Crystal record: LaIrSiO (P4/nmm)

LaIrSiO was derived from LaIrSiN (P4/nmm) by replacing N by O.

Method
r2SCAN: meta-GGA DFT (our DFT code), gave the structure
PBEsol: plane-wave DFT (our DFT code), relaxed for itself
MACE-MPA-0: machine-learned potential, relaxed for itself
HSEsol: hybrid DFT (our DFT code), relaxed for itself

Computing times, on virtual CPUs of a shared Intel Xeon server
Method | k-points | One run
r2SCAN (our DFT code) | 9×9×5 | 85 s on 1 CPU
PBEsol (our DFT code) | 9×9×5 | 45 s on 1 CPU
LAK (VASP) | 9×9×5 | not given
OFR2 (VASP) | 9×9×5 | not given
HSEsol (our DFT code) | 7×7×4 | 69 s on 4 CPUs
HSE06 (our DFT code) | 7×7×4 | 71 s on 4 CPUs
MACE-MPA-0 | n/a | under 1 s on 1 CPU
One run is the wall time to compute the 8-atom cell from scratch, at fixed geometry with those k-points, plus any analysis of its bands, orbitals and charges, which differs between methods.

HSEsol is HSE06's screened hybrid on PBEsol in place of PBE. The density of states is a broadened average over interpolated bands, and can be 20% or more from the value at the Fermi level itself.

Structure
The crystal is tetragonal, P4/nmm (No. 129, origin choice 1), with a = 4.057 Å, c = 8.035 Å. Its sites are O 2c (0, 1/2, 0.372); Si 2c (0, 1/2, 0.155); La 2c (1/2, 0, 0.320); Ir 2a (0, 0, 0).

Properties
Property | Method and value
Formation energy (eV/atom) | r2SCAN gives −1.999, PBEsol gives −1.882, MACE-MPA-0 gives −1.930
Volume per atom (Å³) | r2SCAN gives 16.53, PBEsol gives 16.23, MACE-MPA-0 gives 16.88, HSEsol gives 16.05
Bulk modulus (GPa) | PBEsol gives 168, MACE-MPA-0 gives 150
Density of states at E_F (states/eV per atom) | r2SCAN gives 0.14, PBEsol gives 0.19
Shear modulus (GPa) | PBEsol gives 76, MACE-MPA-0 gives 45
Debye temperature from elasticity (K) | PBEsol gives 371, MACE-MPA-0 gives 289
Highest phonon at Γ (cm⁻¹) | PBEsol gives 657, MACE-MPA-0 gives 594

It has no band gap in r2SCAN.

Stability
At 0 K, PBEsol finds no imaginary vibration in a supercell of 144 atoms, though MACE-MPA-0 finds it unstable, with imaginary vibration in a supercell of 32 atoms (down to 37i cm⁻¹).